Relaxed structures from a DFT study of Ti on Hf's site in HfZrO4 (Cmmm)

They can include metastable forms and reference structures, such as a clean host or a free molecule. Learned potentials proposed many of the starting structures, and made any amorphous part.

A periodic cell (Hf11O48TiZr12), relaxed in r2SCAN:
72
Lattice="6.855 -6.8707 0 -6.855 -6.8707 0 0 0 -9.7154" pbc="T T T"
Ti 0 -13.717 -9.712
O 4.842 -6.872 -9.714
O 0.001 -12.457 -8.188
O 0.001 -1.29 -8.175
Zr 0.001 -10.313 -8.106
O -3.435 -8.985 -8.097
O 3.435 -8.985 -8.096
O 0.001 -8.2 -8.101
Zr -3.461 -6.873 -8.107
Zr 3.459 -6.873 -8.104
O 0.001 -5.543 -8.097
O -3.435 -4.761 -8.097
O 3.437 -4.761 -8.097
Zr 0.001 -3.405 -8.106
O -1.342 -10.331 -6.485
O 1.344 -10.331 -6.484
O -4.781 -6.872 -6.474
O -2.089 -6.874 -6.49
Hf 0 -6.87 -6.484
O 2.09 -6.873 -6.49
O 4.783 -6.872 -6.475
Hf -3.426 -3.438 -6.479
O -1.343 -3.416 -6.482
O 1.345 -3.417 -6.482
Hf 3.428 -3.438 -6.48
Hf 0.001 -0.004 -6.503
O 0.001 -12.431 -4.861
Zr 0.001 -10.324 -4.857
O -3.414 -8.986 -4.858
O 3.416 -8.986 -4.858
O 0.001 -8.2 -4.859
Zr -3.414 -6.873 -4.858
Zr 3.416 -6.873 -4.856
O 0.001 -5.548 -4.858
O -3.415 -4.76 -4.859
O 3.416 -4.76 -4.859
Zr 0.001 -3.428 -4.858
O 0.001 -1.315 -4.857
O -1.342 -10.331 -3.232
O 1.344 -10.332 -3.232
O -4.781 -6.87 -3.242
O -2.088 -6.874 -3.227
Hf 0.002 -6.874 -3.234
O 2.09 -6.874 -3.227
O 4.783 -6.87 -3.243
Hf -3.427 -3.439 -3.237
O -1.344 -3.418 -3.235
O 1.346 -3.417 -3.235
Hf 3.428 -3.439 -3.237
Hf 0.001 -0.009 -3.204
Zr 0 -10.315 -1.61
O -3.434 -8.986 -1.62
O 3.436 -8.986 -1.62
O 0.001 -8.201 -1.616
Zr -3.457 -6.873 -1.611
Zr 3.463 -6.873 -1.608
O 0 -5.544 -1.62
O -3.433 -4.761 -1.62
O 3.436 -4.761 -1.619
Zr 0 -3.413 -1.611
O 0.001 -12.457 -1.527
O 0.001 -1.292 -1.545
O -1.348 -10.294 0
O 1.349 -10.294 0
O -4.841 -6.872 -0.001
O -2.099 -6.872 -0.001
Hf 0.001 -6.859 0
O 2.101 -6.872 0
O -1.348 -3.45 -0.001
O 1.35 -3.45 -0.001
Hf -3.427 -3.438 -0.001
Hf 3.427 -3.439 0

A periodic cell (Hf11O48TiZr12, charge +2), relaxed in r2SCAN:
72
Lattice="6.855 -6.8707 0 -6.855 -6.8707 0 0 0 -9.7154" pbc="T T T"
O -1.336 -10.341 -9.683
O -2.167 -6.865 -9.706
O 4.781 -6.844 -9.7
O -5.351 -6.345 -9.061
O 0.394 -12.543 -8.312
O -0.119 -1.325 -8.191
Zr 0.058 -10.204 -8.121
O 3.417 -8.959 -8.104
O -3.467 -8.938 -8.127
O 0.006 -8.18 -8.103
Zr 3.357 -6.853 -8.091
O -0.024 -5.562 -8.108
O -3.372 -4.729 -8.078
O 3.398 -4.746 -8.103
Zr -0.005 -3.445 -8.114
Zr -3.395 -6.825 -8.028
O -1.325 -10.393 -6.546
Hf -3.428 -10.288 -6.492
O 1.353 -10.324 -6.484
Hf 3.444 -10.276 -6.473
O -4.801 -6.909 -6.458
O 2.084 -6.864 -6.459
O -2.1 -6.847 -6.472
Hf 0.013 -6.849 -6.465
O 4.799 -6.822 -6.528
O -1.334 -3.413 -6.47
O 1.341 -3.405 -6.49
Hf -0.01 -0.165 -6.451
O 0.011 -12.477 -4.887
Zr -0.009 -10.358 -4.879
O -3.397 -8.969 -4.868
O -0.003 -8.229 -4.894
Zr -3.495 -6.852 -4.89
Zr 3.496 -6.847 -4.87
O -3.427 -4.75 -4.859
O 3.418 -4.74 -4.866
Zr 0.001 -3.484 -4.854
O 3.437 -8.96 -4.848
O 0.02 -5.578 -4.845
O 0.005 -1.344 -4.833
Hf 0.078 -6.963 -3.263
O -2.031 -6.875 -3.321
O 2.115 -6.88 -3.258
Hf 0.024 -13.706 -3.217
Hf -3.43 -10.29 -3.249
O -1.346 -10.344 -3.245
O 1.332 -10.348 -3.239
Hf 3.422 -10.288 -3.241
O -4.743 -6.867 -3.198
O 4.801 -6.865 -3.231
O -1.344 -3.441 -3.234
O 1.348 -3.429 -3.235
Zr -3.216 -6.85 -1.777
O -0.031 -5.594 -1.651
Zr -0.014 -10.375 -1.615
O 3.447 -8.97 -1.62
O -3.45 -8.932 -1.6
O -0.052 -8.224 -1.615
Zr 3.417 -6.856 -1.642
O -3.445 -4.78 -1.611
O 3.436 -4.746 -1.629
Zr 0.004 -3.511 -1.629
O -0.046 -12.504 -1.537
O 0.021 -1.321 -1.546
Ti 6.62 -7.051 -0.108
Hf -3.426 -10.301 -0.004
O 1.357 -10.275 -0.029
Hf -0.013 -6.868 -0.02
O 2.058 -6.863 -0.025
O -1.343 -3.461 -0.026
O 1.343 -3.462 -0.011
Hf -3.414 -3.427 -0.001

A periodic cell (Hf11O48TiZr12, charge -2, atomic moments summing to 1.7 μB), relaxed in r2SCAN:
72
Lattice="6.855 -6.8707 0 -6.855 -6.8707 0 0 0 -9.7154" pbc="T T T"
O 1.355 -10.295 -9.709
O -4.732 -6.877 -9.697
O 2.081 -6.871 -9.713
O 1.355 -3.447 -9.709
Zr -0.012 -10.352 -8.1
O -3.423 -8.995 -8.091
O 3.443 -8.991 -8.093
O -0.003 -8.196 -8.096
Zr -3.451 -6.872 -8.112
Zr 3.483 -6.872 -8.117
O -0.003 -5.55 -8.096
O 3.441 -4.753 -8.093
O -3.424 -4.75 -8.091
Zr -0.011 -3.392 -8.099
O 0.031 -12.378 -8.017
O 0.033 -1.37 -8.016
O -1.355 -10.292 -6.469
O 1.353 -10.283 -6.472
Hf 3.423 -10.308 -6.476
Hf -6.848 -6.874 -6.509
O -4.758 -6.872 -6.461
O -2.071 -6.872 -6.469
Hf 0.008 -6.872 -6.49
O 2.083 -6.873 -6.484
O 4.77 -6.873 -6.462
O -1.355 -3.453 -6.467
O 1.353 -3.461 -6.47
Hf 3.423 -3.436 -6.476
O 0.002 -12.402 -4.859
Zr 0.001 -10.319 -4.859
O -3.43 -8.986 -4.858
O 3.432 -8.986 -4.858
O 0.001 -8.195 -4.858
Zr -3.4 -6.872 -4.858
Zr 3.402 -6.872 -4.857
O 0.001 -5.549 -4.858
O -3.43 -4.758 -4.858
O 3.432 -4.758 -4.858
Zr 0 -3.425 -4.857
O 0 -1.341 -4.858
O -4.769 -6.871 -3.254
O 4.76 -6.872 -3.255
Hf -3.421 -10.308 -3.239
O -1.352 -10.283 -3.247
O 1.357 -10.292 -3.249
O -2.081 -6.871 -3.232
Hf -0.006 -6.871 -3.226
O 2.072 -6.872 -3.247
Hf 6.85 -6.87 -3.207
O -1.352 -3.461 -3.244
O 1.357 -3.452 -3.247
Hf -3.421 -3.436 -3.24
O -0.032 -12.374 -1.701
O -0.029 -1.366 -1.7
Zr 0.013 -10.352 -1.618
O -3.44 -8.991 -1.623
O 3.426 -8.994 -1.625
O 0.005 -8.195 -1.621
Zr -3.482 -6.872 -1.599
Zr 3.452 -6.872 -1.604
O 0.004 -5.548 -1.62
O -3.441 -4.754 -1.623
O 3.424 -4.75 -1.625
Zr 0.013 -3.392 -1.616
O -1.353 -10.297 -0.007
O -2.079 -6.873 -0.004
Hf 0.001 -6.872 -0.001
O 4.733 -6.867 -0.018
Hf -3.427 -3.437 -0.001
O -1.353 -3.448 -0.007
Hf 3.428 -3.437 -0.001
Ti 0.001 -0.001 0

A periodic cell (Hf11O48TiZr12, charge -4, atomic moments summing to 3.3 μB), relaxed in r2SCAN:
72
Lattice="6.855 -6.8707 0 -6.855 -6.8707 0 0 0 -9.7154" pbc="T T T"
O 1.339 -10.3 -9.703
Hf 3.418 -10.31 -9.709
Hf 0.002 -6.879 -9.714
O 2.098 -6.875 -9.705
O 1.441 -3.504 -9.683
O -4.812 -6.925 -9.608
Zr -0.009 -10.356 -8.095
O -3.378 -9.009 -8.088
O 3.428 -8.99 -8.085
O 0.015 -8.201 -8.092
Zr -3.412 -6.88 -8.134
Zr 3.518 -6.875 -8.112
O 0.002 -5.563 -8.099
O -3.449 -4.752 -8.09
O 3.502 -4.771 -8.093
Zr -0.017 -3.394 -8.145
O -0.029 -12.379 -8.014
O -0.042 -1.368 -8.001
O -1.343 -10.282 -6.465
O 1.351 -10.293 -6.471
Hf -6.814 -6.88 -6.511
O -4.758 -6.879 -6.467
O -2.041 -6.874 -6.472
Hf 0.014 -6.869 -6.49
O 2.096 -6.864 -6.495
Hf -3.415 -3.451 -6.475
O 1.388 -3.464 -6.459
Hf 3.417 -3.443 -6.481
O 4.778 -6.884 -6.448
O -1.386 -3.474 -6.437
O -0.015 -12.402 -4.86
Zr 0.003 -10.329 -4.86
O -3.396 -8.997 -4.859
O 3.411 -8.991 -4.855
O 0.018 -8.196 -4.857
Zr 3.41 -6.882 -4.859
O 0.018 -5.561 -4.857
O -3.445 -4.766 -4.855
O 3.466 -4.77 -4.859
Zr 0.004 -3.42 -4.857
O -0.012 -1.339 -4.861
Zr -3.374 -6.883 -4.845
O 1.351 -10.29 -3.256
O -4.801 -6.883 -3.325
O -1.38 -3.473 -3.259
O 1.397 -3.469 -3.281
O -1.341 -10.274 -3.244
O -2.06 -6.862 -3.205
Hf -0.011 -6.871 -3.226
O 2.081 -6.865 -3.243
O 4.762 -6.881 -3.25
Hf -3.407 -3.45 -3.234
Hf 3.425 -3.447 -3.238
Hf 0.001 -0.008 -3.2
O -0.002 -12.367 -1.708
O 0.012 -1.376 -1.719
Zr 0.02 -10.344 -1.621
O -3.439 -8.998 -1.627
O 3.398 -8.999 -1.628
O 0.032 -8.199 -1.622
Zr -3.548 -6.876 -1.589
Zr 3.447 -6.883 -1.602
O 0.039 -5.565 -1.616
O -3.51 -4.761 -1.62
O 3.478 -4.764 -1.624
Zr 0.025 -3.406 -1.572
Hf -3.411 -10.304 -0.004
O -1.329 -10.29 -0.009
O -2.048 -6.881 -0.016
O 4.767 -6.932 -0.025
O -1.433 -3.507 -0.03
Ti 0.016 -0.015 -0.025

A periodic cell (Hf11O48TiZr12, charge -1, atomic moments summing to 0.9 μB), relaxed in r2SCAN:
72
Lattice="6.855 -6.8707 0 -6.855 -6.8707 0 0 0 -9.7154" pbc="T T T"
Hf -3.427 -10.305 -9.713
O -1.352 -10.287 -9.712
O 1.354 -10.288 -9.713
O -4.822 -6.87 -9.712
O -2.1 -6.871 -9.711
Hf 0.002 -6.87 -9.711
O 2.103 -6.87 -9.713
O 4.824 -6.87 -9.711
O -1.351 -3.451 -9.712
O 1.354 -3.452 -9.713
Hf -3.426 -3.434 -9.713
O 0.005 -12.4 -8.073
Zr 0.001 -10.34 -8.1
O -3.441 -8.983 -8.093
O 3.442 -8.983 -8.093
O 0.003 -8.192 -8.095
Zr -3.468 -6.87 -8.103
Zr 3.467 -6.87 -8.102
O 0.002 -5.548 -8.094
O -3.439 -4.756 -8.093
O 3.441 -4.757 -8.093
Zr 0.001 -3.399 -8.099
O 0.005 -1.341 -8.068
Hf 0 -13.74 -6.514
Hf -3.427 -10.305 -6.474
O -1.35 -10.295 -6.472
O 1.353 -10.295 -6.472
O -4.769 -6.868 -6.463
O -2.088 -6.871 -6.487
Hf 0.001 -6.87 -6.483
O 2.09 -6.87 -6.486
O 4.771 -6.868 -6.465
Hf -3.426 -3.434 -6.474
O -1.35 -3.447 -6.472
O 1.353 -3.447 -6.472
O 0.001 -12.411 -4.852
Zr 0.001 -10.322 -4.856
O -3.429 -8.983 -4.854
O 3.43 -8.983 -4.854
O 0.002 -8.192 -4.854
Zr -3.411 -6.87 -4.854
Zr 3.413 -6.87 -4.853
O 0.001 -5.549 -4.854
O -3.427 -4.757 -4.854
O 3.431 -4.757 -4.854
Zr 0.001 -3.418 -4.855
O 0.002 -1.329 -4.854
Hf -3.426 -10.305 -3.235
O -1.35 -10.294 -3.237
O 1.352 -10.295 -3.236
Hf -6.852 -6.87 -3.196
O -4.769 -6.87 -3.243
O -2.088 -6.869 -3.222
Hf 0.002 -6.87 -3.225
O 2.09 -6.868 -3.221
O 4.771 -6.87 -3.245
Hf -3.426 -3.435 -3.235
O -1.35 -3.446 -3.237
O 1.352 -3.446 -3.237
O -0.002 -12.399 -1.635
Zr 0.002 -10.338 -1.613
O -3.44 -8.983 -1.617
O 3.442 -8.983 -1.617
O 0.001 -8.192 -1.614
Zr -3.463 -6.87 -1.606
Zr 3.469 -6.87 -1.606
O 0 -5.547 -1.614
O -3.439 -4.757 -1.616
O 3.443 -4.757 -1.616
Zr 0.001 -3.401 -1.611
O -0.002 -1.34 -1.635
Ti 0.001 -13.737 -0.002

A periodic cell (Hf23O96TiZr24), relaxed in r2SCAN:
144
Lattice="-13.71 0 0 -6.855 -6.8707 9.7154 -6.855 6.8707 9.7154" pbc="T T T"
O -8.954 0.002 0.001
O -2.015 0.002 0.001
Zr -10.311 0.002 1.61
Zr -3.4 0.002 1.61
O -15.784 0.003 3.234
Hf -13.71 -0.002 3.19
O -11.636 0.003 3.234
O -8.943 0.001 3.225
Hf -6.855 0.001 3.237
O -4.768 0.002 3.225
O -13.71 -1.316 4.826
O -13.71 1.32 4.826
Zr -13.71 -3.429 4.853
Zr -6.855 -3.441 4.864
O -10.277 -2.111 4.859
O -3.434 -2.111 4.859
O -6.855 -1.324 4.859
Zr -10.277 0.002 4.853
Zr -3.433 0.002 4.852
O -6.855 1.326 4.858
O -10.277 2.115 4.858
O -3.433 2.115 4.858
Zr -13.71 3.431 4.852
O -5.51 -3.45 6.488
Hf -17.136 -3.435 6.479
O -15.055 -3.43 6.474
O -12.365 -3.43 6.474
Hf -10.284 -3.435 6.479
O -8.2 -3.45 6.488
O -15.791 0.002 6.468
Hf -13.71 0.003 6.455
O -11.629 0.002 6.468
O -8.937 0.002 6.476
Hf -6.855 0.003 6.48
O -4.773 0.002 6.476
Hf -17.136 3.438 6.477
O -15.055 3.434 6.473
O -12.365 3.434 6.473
Hf -10.284 3.438 6.477
O -8.201 3.452 6.484
O -5.509 3.452 6.484
O -13.71 -5.545 8.099
O -17.141 -4.756 8.1
O -10.278 -4.756 8.1
Zr -13.71 -3.429 8.095
Zr -6.855 -3.44 8.107
O -17.134 -2.11 8.094
O -10.287 -2.11 8.094
O -13.71 -1.317 8.087
O -6.855 -1.324 8.098
Zr -17.133 0.002 8.094
Zr -10.287 0.002 8.094
O -13.71 1.321 8.088
O -6.855 1.329 8.095
O -17.133 2.114 8.093
O -10.287 2.114 8.094
Zr -13.71 3.433 8.095
Zr -6.855 3.457 8.106
O -17.142 4.759 8.099
O -10.278 4.76 8.099
O -13.71 5.549 8.1
O -6.856 -5.577 8.193
O -6.855 5.578 8.178
Ti -20.565 -6.851 9.718
O -18.549 -6.869 9.716
Hf -13.71 -6.868 9.716
O -11.611 -6.869 9.716
O -19.217 -3.414 9.716
Hf -17.137 -3.43 9.716
O -15.055 -3.429 9.716
O -12.365 -3.429 9.716
Hf -10.284 -3.43 9.716
O -8.203 -3.413 9.716
O -18.481 0.003 9.716
O -15.79 0.002 9.716
Hf -13.71 0.001 9.717
O -11.63 0.002 9.716
O -8.939 0.003 9.716
Hf -6.855 0.009 9.716
O -19.217 3.418 9.716
Hf -17.137 3.433 9.716
O -15.055 3.433 9.716
O -12.365 3.433 9.716
Hf -10.283 3.433 9.716
O -8.203 3.418 9.716
O -20.565 -5.578 11.239
O -13.71 -5.545 11.333
O -17.141 -4.756 11.332
O -10.279 -4.756 11.332
Zr -20.565 -3.438 11.325
Zr -13.71 -3.429 11.337
O -17.134 -2.11 11.338
O -10.287 -2.11 11.338
O -20.565 -1.324 11.334
O -13.71 -1.317 11.345
Zr -17.134 0.001 11.338
Zr -10.286 0.002 11.338
O -20.565 1.329 11.337
O -13.71 1.322 11.344
O -17.133 2.114 11.339
O -10.287 2.114 11.339
Zr -13.71 3.433 11.336
Zr -20.565 3.457 11.326
O -17.142 4.759 11.333
O -10.279 4.76 11.332
O -13.71 5.549 11.332
O -20.565 5.578 11.252
O -21.91 -3.45 12.944
O -19.22 -3.451 12.944
O -21.911 3.453 12.948
O -19.219 3.453 12.948
Hf -17.136 -3.435 12.953
O -15.055 -3.43 12.958
O -12.365 -3.431 12.958
Hf -10.284 -3.435 12.953
O -22.647 0.002 12.956
Hf -20.565 0.004 12.951
O -18.483 0.002 12.956
O -15.791 0.002 12.964
Hf -13.71 0.003 12.977
O -11.629 0.002 12.963
Hf -17.136 3.439 12.955
O -15.055 3.434 12.958
O -12.365 3.434 12.959
Hf -10.284 3.439 12.955
Zr -13.71 -3.429 14.579
O -23.987 -2.111 14.573
O -17.144 -2.111 14.573
O -20.565 -1.323 14.572
O -13.71 -1.316 14.606
Zr -23.987 0.002 14.58
Zr -17.143 0.002 14.579
O -20.565 1.327 14.574
O -13.71 1.321 14.605
O -23.987 2.115 14.574
O -17.143 2.115 14.574
O -22.653 0.002 16.207
Hf -20.565 0.001 16.195
O -18.477 0.002 16.207
O -15.785 0.004 16.198
Hf -13.71 -0.003 16.245
O -11.636 0.004 16.198
Zr -24.021 0.002 17.822
Zr -17.109 0.002 17.822

A periodic cell (Hf23O96TiZr24, charge +2), relaxed in r2SCAN:
144
Lattice="-13.71 0 0 -6.855 -6.8707 9.7154 -6.855 6.8707 9.7154" pbc="T T T"
O -9.046 0 0.015
Zr -3.488 -0.012 1.64
Zr -10.247 0.041 1.733
O -15.768 0.04 3.199
Hf -6.846 -0.002 3.248
Hf -13.705 -0.152 3.275
O -11.638 -0.043 3.296
O -8.947 0.011 3.266
O -4.775 -0.01 3.255
O -13.708 1.27 4.821
Zr -13.709 3.384 4.845
O -17.132 -2.115 4.858
O -10.274 -2.11 4.871
O -13.723 -1.358 4.867
O -6.862 -1.343 4.851
Zr -17.11 0.002 4.87
Zr -10.293 0.007 4.915
O -6.857 1.306 4.87
O -17.135 2.111 4.87
O -10.273 2.118 4.864
Zr -6.845 3.428 4.863
O -15.061 -3.462 6.477
O -12.365 -3.458 6.477
O -8.198 -3.479 6.486
O -5.517 -3.478 6.49
Hf -17.145 -3.43 6.475
Hf -10.282 -3.44 6.477
Hf -6.846 -0.051 6.469
O -15.784 -0.001 6.478
Hf -13.711 0.002 6.498
O -11.635 -0.008 6.497
O -8.93 -0.012 6.496
O -4.762 -0.015 6.467
Hf -17.14 3.44 6.475
O -15.058 3.427 6.468
O -12.37 3.422 6.471
Hf -10.281 3.435 6.484
O -8.193 3.449 6.49
O -5.506 3.445 6.489
O -13.758 -5.579 8.085
O -17.149 -4.785 8.11
O -10.278 -4.773 8.099
Zr -6.863 -3.498 8.108
Zr -13.706 -3.445 8.097
O -17.121 -2.118 8.093
O -10.269 -2.127 8.102
O -6.859 -1.36 8.105
O -13.715 -1.335 8.094
Zr -17.133 0.001 8.099
Zr -10.279 -0.011 8.111
O -13.717 1.312 8.098
O -6.84 1.293 8.084
O -17.137 2.126 8.092
O -10.287 2.105 8.094
Zr -13.716 3.418 8.095
Zr -6.853 3.359 8.097
O -17.173 4.806 8.116
O -10.284 4.763 8.107
O -13.756 5.542 8.097
O -6.894 -5.639 8.18
O -6.817 5.547 8.186
Ti -7.082 6.702 9.61
O -8.927 -6.855 9.735
O -12.357 -3.456 9.712
O -19.197 -3.413 9.697
Hf -17.114 -3.427 9.725
O -15.043 -3.441 9.716
Hf -10.275 -3.448 9.718
O -18.483 0.003 9.71
O -15.793 0.002 9.716
Hf -13.713 -0.014 9.723
O -11.628 -0.011 9.718
O -8.922 -0.01 9.713
Hf -6.844 -0.005 9.694
O -19.228 3.413 9.718
Hf -17.145 3.442 9.719
O -15.066 3.439 9.713
O -12.375 3.433 9.714
Hf -10.295 3.42 9.715
O -8.21 3.404 9.695
Hf -13.738 6.864 9.723
O -11.656 6.861 9.705
O -8.179 -3.493 9.756
O -19.059 -6.329 10.372
O -20.159 -5.67 11.135
O -20.679 5.546 11.245
O -13.734 -5.563 11.337
O -10.309 -4.779 11.329
Zr -13.693 -3.441 11.337
Zr -20.496 -3.333 11.316
O -17.143 -2.1 11.335
O -10.262 -2.126 11.338
O -20.542 -1.322 11.333
O -13.709 -1.334 11.337
Zr -17.144 0.016 11.327
Zr -10.266 -0.009 11.307
O -20.57 1.309 11.331
O -13.719 1.312 11.339
O -17.141 2.132 11.341
O -10.282 2.103 11.336
Zr -20.587 3.417 11.323
Zr -13.721 3.422 11.334
O -17.192 4.803 11.311
O -10.287 4.754 11.334
O -13.739 5.549 11.338
O -17.076 -4.734 11.362
O -21.876 -3.545 12.891
Hf -10.268 -3.458 12.946
O -15.787 -0.005 12.948
Hf -13.721 -0.02 12.95
O -11.637 -0.009 12.919
O -19.238 3.467 12.945
O -19.203 -3.453 12.951
O -12.35 -3.455 12.957
Hf -17.112 -3.409 12.969
O -15.037 -3.418 12.964
O -22.646 -0.006 12.951
Hf -20.557 0.009 12.966
O -18.477 0 12.961
O -21.916 3.423 12.96
O -15.069 3.437 12.955
O -12.373 3.425 12.956
Hf -10.292 3.424 12.953
Hf -17.152 3.458 12.955
Zr -10.338 -0.007 14.496
O -23.976 -2.116 14.556
O -17.13 -2.101 14.589
O -20.559 -1.352 14.554
O -13.685 -1.324 14.593
Zr -17.1 0.007 14.557
O -20.544 1.297 14.578
O -13.697 1.301 14.59
O -17.146 2.116 14.56
O -10.293 2.1 14.574
Zr -20.572 3.384 14.58
Zr -13.718 3.422 14.573
O -22.605 -0.009 16.108
Hf -20.498 -0.044 16.182
O -18.465 -0.006 16.19
O -15.772 -0.014 16.209
Hf -13.689 0.015 16.198
O -11.598 -0.002 16.219
Zr -23.794 0.017 17.645
Zr -17.156 -0.001 17.795

A periodic cell (Hf23O96TiZr24, charge -2, atomic moments summing to 1.7 μB), relaxed in r2SCAN:
144
Lattice="-13.71 0 0 -6.855 -6.8707 9.7154 -6.855 6.8707 9.7154" pbc="T T T"
O -11.596 -0.005 0.038
Hf -6.855 0 0
O -4.779 0.001 0.013
Ti 0 0 0
Zr -10.288 0.001 1.6
Zr -3.357 0.001 1.594
Hf -13.699 -0.001 3.165
O -11.614 0.001 3.239
O -8.925 -0.001 3.25
Hf -6.844 0 3.244
O -4.766 -0.001 3.224
O -15.788 -0.001 3.256
Zr -10.278 0 4.845
Zr -3.439 0 4.841
Zr -13.71 -3.428 4.851
O -17.133 -2.114 4.855
O -10.289 -2.113 4.854
O -13.705 -1.33 4.867
O -6.847 -1.322 4.853
O -13.705 1.33 4.868
O -6.847 1.323 4.853
O -17.134 2.114 4.855
O -10.289 2.113 4.854
Zr -13.71 3.427 4.851
Hf -13.71 -0.001 6.447
Hf -17.141 -3.434 6.477
O -15.058 -3.439 6.482
O -12.363 -3.437 6.479
Hf -10.278 -3.433 6.477
O -8.208 -3.409 6.465
O -5.502 -3.412 6.466
O -15.794 0 6.472
O -11.625 0 6.478
O -8.939 0 6.476
Hf -6.855 0.001 6.493
O -4.769 0 6.478
Hf -17.141 3.433 6.477
O -15.058 3.439 6.482
O -12.362 3.437 6.479
Hf -10.278 3.433 6.476
O -8.208 3.411 6.466
O -5.502 3.413 6.466
O -6.854 -5.495 8.023
O -6.854 5.498 8.027
O -13.705 -5.545 8.098
O -17.151 -4.754 8.095
O -10.29 -4.751 8.092
Zr -6.853 -3.472 8.102
Zr -13.708 -3.434 8.094
O -17.129 -2.111 8.097
O -10.289 -2.11 8.098
O -13.71 -1.323 8.097
O -6.855 -1.315 8.093
Zr -17.134 0 8.09
Zr -10.28 0 8.092
O -13.71 1.323 8.097
O -6.855 1.317 8.094
O -17.129 2.111 8.098
O -10.289 2.11 8.098
Zr -13.708 3.433 8.094
Zr -6.853 3.473 8.103
O -17.15 4.753 8.094
O -10.289 4.75 8.092
O -13.705 5.545 8.098
O -19.211 -3.417 9.717
Hf -17.143 -3.438 9.716
O -15.057 -3.435 9.713
O -12.363 -3.435 9.718
Hf -10.277 -3.439 9.714
O -8.209 -3.418 9.714
O -18.476 0 9.713
O -15.791 0 9.716
Hf -13.71 0 9.715
O -11.629 0 9.715
O -8.944 0 9.718
Hf -6.855 0 9.715
O -19.211 3.418 9.717
Hf -17.143 3.439 9.717
O -15.057 3.435 9.713
O -12.363 3.435 9.717
Hf -10.277 3.438 9.715
O -8.209 3.417 9.714
O -13.715 -5.545 11.333
O -17.131 -4.751 11.339
O -10.27 -4.753 11.337
Zr -20.567 -3.473 11.328
Zr -13.712 -3.433 11.337
O -17.131 -2.11 11.333
O -10.291 -2.111 11.333
O -20.565 -1.317 11.337
O -13.71 -1.323 11.334
Zr -17.14 0 11.339
Zr -10.286 0 11.341
O -20.565 1.315 11.338
O -13.71 1.323 11.334
O -17.131 2.11 11.333
O -10.291 2.111 11.334
Zr -13.712 3.434 11.337
Zr -20.567 3.472 11.329
O -17.13 4.751 11.339
O -10.269 4.754 11.336
O -13.715 5.545 11.333
O -20.566 -5.498 11.404
O -20.566 5.495 11.408
O -12.362 -3.439 12.949
Hf -20.565 -0.001 12.938
O -12.361 3.439 12.949
O -21.918 -3.413 12.964
O -19.212 -3.411 12.965
Hf -17.142 -3.432 12.955
O -15.058 -3.437 12.952
Hf -10.279 -3.433 12.954
O -22.651 0 12.953
O -18.481 0 12.954
O -15.795 0 12.953
Hf -13.71 0.001 12.984
O -11.626 0 12.959
O -21.918 3.413 12.965
O -19.212 3.409 12.965
Hf -17.142 3.433 12.954
O -15.057 3.436 12.952
Hf -10.279 3.434 12.954
Zr -13.71 -3.427 14.58
O -17.131 -2.113 14.577
O -10.286 -2.114 14.576
O -20.572 -1.323 14.578
O -13.715 -1.33 14.563
Zr -23.981 0 14.59
Zr -17.142 0 14.586
O -20.573 1.322 14.578
O -13.715 1.33 14.564
O -17.131 2.113 14.577
O -10.286 2.114 14.576
Zr -13.71 3.428 14.58
O -22.654 0.001 16.207
Hf -20.576 0 16.186
O -18.495 0.001 16.181
O -15.806 -0.001 16.192
O -11.632 0.001 16.175
Hf -13.721 0.002 16.266
Zr -24.063 -0.001 17.837
Zr -17.132 -0.001 17.831
O -22.641 -0.001 19.417
O -15.824 0.005 19.393
